Relaxed structures: Mn2CuIn

In Mn2CuIn, every In atom was replaced by Ga, Cd or Pb. Each began in the structure of Mn2CuIn, and the atoms and the lattice relaxed within its symmetry.

Mn2CuIn (F-43m), spin-polarized, relaxed in r2SCAN (GPAW):
{"group": "F-43m", "cell": {"a": 6.282}, "sites": [["Cu", "4b", 0, 0, 0.5], ["In", "4d", 0.25, 0.25, 0.75], ["Mn", "4a", 0, 0, 0], ["Mn", "4c", 0.25, 0.25, 0.25]]}

Mn2CuGa (F-43m), spin-polarized, relaxed in r2SCAN (GPAW):
{"group": "F-43m", "cell": {"a": 6.007}, "sites": [["Cu", "4b", 0, 0, 0.5], ["Ga", "4c", 0.25, 0.25, 0.25], ["Mn", "4a", 0, 0, 0], ["Mn", "4d", 0.25, 0.25, 0.75]]}

Mn2CuCd (F-43m), spin-polarized, relaxed in r2SCAN (GPAW):
{"group": "F-43m", "cell": {"a": 6.266}, "sites": [["Cd", "4d", 0.25, 0.25, 0.75], ["Cu", "4b", 0, 0, 0.5], ["Mn", "4a", 0, 0, 0], ["Mn", "4c", 0.25, 0.25, 0.25]]}

Mn2CuPb (F-43m), spin-polarized, unstable to distortion according to a learned potential, relaxed in r2SCAN (GPAW):
{"group": "F-43m", "cell": {"a": 6.439}, "sites": [["Cu", "4b", 0, 0, 0.5], ["Mn", "4a", 0, 0, 0], ["Mn", "4c", 0.25, 0.25, 0.25], ["Pb", "4d", 0.25, 0.25, 0.75]]}

Mn2CuCd (F-43m), held on the lattice of Mn2CuIn, spin-polarized, relaxed in PBEsol (VASP):
{"group": "F-43m", "cell": {"a": 6.103}, "sites": [["Cd", "4c", 0.25, 0.25, 0.25], ["Cu", "4b", 0, 0, 0.5], ["Mn", "4a", 0, 0, 0], ["Mn", "4d", 0.25, 0.25, 0.75]]}

Mn2CuCd (F-43m), held on the lattice of Mn2CuIn, spin-polarized, relaxed in r2SCAN (GPAW):
{"group": "F-43m", "cell": {"a": 6.282}, "sites": [["Cd", "4c", 0.25, 0.25, 0.25], ["Cu", "4b", 0, 0, 0.5], ["Mn", "4a", 0, 0, 0], ["Mn", "4d", 0.25, 0.25, 0.75]]}
